Crystal record: SnGeS2Se2 (C2/m)

The starting structure is that of SnSe2 (P-3m1), with 1/2 of the Se replaced by S and 1/2 of the Sn replaced by Ge in one ordered arrangement.

Method
r2SCAN+D3(BJ): meta-GGA DFT (VASP), gave the structure
HSE06@PBE: hybrid DFT (GPAW), at the r2SCAN+D3(BJ) geometry
rev-vdW-DF2: plane-wave DFT (Quantum ESPRESSO), relaxed for itself

Computing times, on virtual CPUs of a shared Intel Xeon server
Method | k-points | One run
r2SCAN+D3(BJ) (VASP) | 8×5×8 | not given
r2SCAN+D3(BJ) (GPAW) | 8×5×8 | 4.5 min on 8 CPUs
rev-vdW-DF2 (Quantum ESPRESSO) | 8×5×8 | not given
GLLB-SC (GPAW) | 8×5×8 | 5.8 min on 2 CPUs
HSE06@PBE (GPAW) | 4×3×4 | 4.7 min on 2 CPUs
One run is the wall time to compute the 6-atom cell from scratch, at fixed geometry with those k-points, plus any analysis of its bands, orbitals and charges, which differs between methods.

The formation energy's elemental references include the S8 molecule.

Structure
The crystal is monoclinic (C2/m). Its primitive cell in POSCAR format:
SnGeS2Se2
1.0
0 3.6266 0
-2.7506 0 5.6386
6.7895 1.8133 0.0922
S Ge Se Sn
2 1 2 1
Direct
0.1125 0.2394 0.7751
0.8875 0.7605 0.2249
0.5 0.5 0
0.6282 0.6987 0.7436
0.3718 0.3013 0.2564
0 0 0

Sn has 2 S at 2.56 and 4 Se at 2.66 Å; Ge has 4 S at 2.48 and 2 Se at 2.54 Å.

Properties
Band gap (eV): r2SCAN+D3(BJ) gives 0.47, HSE06@PBE gives 0.82, rev-vdW-DF2 gives 0.11
Formation energy (eV/atom): r2SCAN+D3(BJ) gives −0.340, rev-vdW-DF2 gives −0.277
Volume per atom (Å³): r2SCAN+D3(BJ) gives 23.29, rev-vdW-DF2 gives 23.46
Harmonic-mean electron mass (m_e): r2SCAN+D3(BJ) gives 0.449
Harmonic-mean hole mass (m_e): r2SCAN+D3(BJ) gives 0.47

In r2SCAN+D3(BJ) the gap is indirect; the valence edge is mainly Se p; the conduction edge is mainly Se p and Ge s. PBEsol+D3(BJ) in the program GPAW disagrees on the volume per atom, giving 21.30 Å³.

Stability
At 0 K, local-orbital LDA in the program CP2K finds no imaginary vibration at the zone centre.